Computed properties of AuSe2NbO7 (Cmcm)

AuSe2NbO7 was modelled from AgSe2NbO7 (Cmcm) by replacing Ag by Au.

VASP relaxed the cell in r2SCAN+D3(BJ), with PBE PAW potentials (O, Se, Nb_sv, Au), a 520 eV cutoff, Gaussian smearing of 0.02 eV. That geometry also served for the hybrid B3LYP (VASP). A copy was also relaxed with PBE+D3(BJ) (VASP).

Computing times, on virtual CPUs of a shared server
Method | k-points | One run
r2SCAN+D3(BJ) (VASP) | 4×4×3 | not given
r2SCAN+D3(BJ) (GPAW) | 4×4×3 | 6.6 min on 8 CPUs
PBE+D3(BJ) (VASP) | 4×4×3 | not given
SCAN (VASP) | 4×4×3 | not given
B3LYP (VASP) | 2×2×2 | not given
One run is the wall time to compute the 22-atom cell from scratch, at fixed geometry with those k-points, plus any analysis of its bands, orbitals and charges, which differs between methods.

A machine-learned potential finds that this structure, once disturbed, distorts and gains at least 10 meV per atom.

{"space_group": "Cmcm (No. 63)", "abc_angstrom": [10.4, 8.062, 7.289], "angles": [90, 90, 90], "sites": [["O", "8g", 0.1436, 0.4433, 0.25], ["O", "16h", 0.136, 0.1632, 0.067], ["O", "4c", 0, 0.0792, 0.75], ["Se", "8g", 0.2167, 0.256, 0.25], ["Nb", "4a", 0, 0, 0], ["Au", "4b", 0, 0.5, 0]]}

At 0 K, PBE+D3(BJ) finds it unstable, with imaginary vibration at the zone centre (down to 153i cm⁻¹).

Property | r2SCAN+D3(BJ) | B3LYP | PBE+D3(BJ)
Band gap (eV) | 0.85 | 2.20 | 0.59
Formation energy (eV/atom) | n/a | n/a | −1.182
Volume per atom (Å³) | 13.89 | n/a | 14.20
Harmonic-mean electron mass (m_e) | 0.668 | n/a | 0.651
Harmonic-mean hole mass (m_e) | 2.43 | n/a | 2.19
Highest TO phonon at Γ (cm⁻¹) | n/a | n/a | 888

In r2SCAN+D3(BJ) the gap is indirect; the valence edge is mainly Au d and O p. In GPAW, r2SCAN+D3(BJ) gives a band gap of 0.96 eV.